Relaxed structures: Hf3TiC4

Films of Hf3TiC4 with (110) faces were cut to different thicknesses. Each has the bulk's composition, and bare surfaces. Indices refer to the conventional cell of the ordered crystal (P4/mmm). On the cubic axes of the simpler crystal in which Ti and Hf aren't told apart, (110) is of the type {100}. The in-plane lattice was held at the bulk's, and all atoms relaxed.

The (110) surface of Hf3TiC4 (P4/mmm), 4.5 Å film, relaxed in PBEsol:
16
Lattice="9.0601 0 0 0 4.5462 0 0 0 15.2731" pbc="T T F"
Hf 0 0 6.548
C 2.319 0 6.516
C 6.741 0 6.516
C 0 2.273 6.529
Hf 2.303 2.273 6.537
Hf 6.758 2.273 6.537
C 4.53 2.273 6.594
Ti 4.53 0 6.663
Ti 4.53 2.273 8.61
C 0 0 8.744
Hf 2.303 0 8.737
C 4.53 0 8.679
Hf 6.758 0 8.737
Hf 0 2.273 8.725
C 2.319 2.273 8.757
C 6.741 2.273 8.757

The (110) surface of Hf3TiC4 (P4/mmm), 6.8 Å film, relaxed in PBEsol:
24
Lattice="9.0601 0 0 0 4.5462 0 0 0 17.5463" pbc="T T F"
Hf 0 0 6.541
C 2.333 0 6.493
C 6.727 0 6.493
C 0 2.273 6.473
Hf 2.317 2.273 6.566
C 4.53 2.273 6.599
Hf 6.743 2.273 6.566
Ti 4.53 0 6.698
C 0 0 8.773
Hf 2.289 0 8.773
C 4.53 0 8.773
Hf 6.771 0 8.773
Hf 0 2.273 8.773
C 2.309 2.273 8.773
Ti 4.53 2.273 8.773
C 6.752 2.273 8.773
Ti 4.53 0 10.848
C 4.53 2.273 10.948
Hf 0 0 11.005
Hf 2.317 2.273 10.98
Hf 6.743 2.273 10.98
C 2.333 0 11.054
C 6.727 0 11.054
C 0 2.273 11.074

The (110) surface of Hf3TiC4 (P4/mmm), 9.1 Å film, relaxed in PBEsol:
32
Lattice="9.0601 0 0 0 4.5462 0 0 0 19.8194" pbc="T T F"
Hf 0 0 6.539
C 2.34 0 6.474
C 6.72 0 6.474
C 0 2.273 6.454
Hf 2.32 2.273 6.558
C 4.53 2.273 6.623
Hf 6.74 2.273 6.558
Ti 4.53 0 6.725
C 0 0 8.749
Hf 2.296 0 8.796
C 4.53 0 8.802
Hf 6.764 0 8.796
Hf 0 2.273 8.772
C 2.311 2.273 8.767
Ti 4.53 2.273 8.803
C 6.749 2.273 8.767
Hf 0 0 11.047
Ti 4.53 0 11.017
Hf 2.296 2.273 11.023
C 4.53 2.273 11.018
Hf 6.764 2.273 11.023
C 2.311 0 11.052
C 6.749 0 11.052
C 0 2.273 11.071
Ti 4.53 2.273 13.094
C 4.53 0 13.197
Hf 2.32 0 13.262
Hf 6.74 0 13.262
Hf 0 2.273 13.28
C 2.34 2.273 13.345
C 6.72 2.273 13.345
C 0 0 13.366

The (110) surface of Hf3TiC4 (P4/mmm), 11.4 Å film, relaxed in PBEsol:
40
Lattice="9.0601 0 0 0 4.5462 0 0 0 22.0926" pbc="T T F"
C 0 2.273 6.441
Hf 0 0 6.531
C 2.341 0 6.477
C 6.719 0 6.477
Hf 2.322 2.273 6.556
C 4.53 2.273 6.615
Hf 6.738 2.273 6.556
Ti 4.53 0 6.725
C 0 0 8.737
Hf 2.299 0 8.796
C 4.53 0 8.805
Hf 6.761 0 8.796
Hf 0 2.273 8.774
C 2.315 2.273 8.758
Ti 4.53 2.273 8.822
C 6.745 2.273 8.758
Hf 0 0 11.046
C 2.319 0 11.046
Ti 4.53 0 11.046
C 6.741 0 11.046
C 0 2.273 11.046
Hf 2.306 2.273 11.046
C 4.53 2.273 11.046
Hf 6.754 2.273 11.046
Hf 2.299 0 13.297
C 4.53 0 13.288
Hf 6.761 0 13.297
Hf 0 2.273 13.319
C 2.315 2.273 13.335
Ti 4.53 2.273 13.27
C 6.745 2.273 13.335
C 0 0 13.356
Ti 4.53 0 15.367
Hf 2.322 2.273 15.536
C 4.53 2.273 15.477
Hf 6.738 2.273 15.536
Hf 0 0 15.562
C 2.341 0 15.616
C 6.719 0 15.616
C 0 2.273 15.652
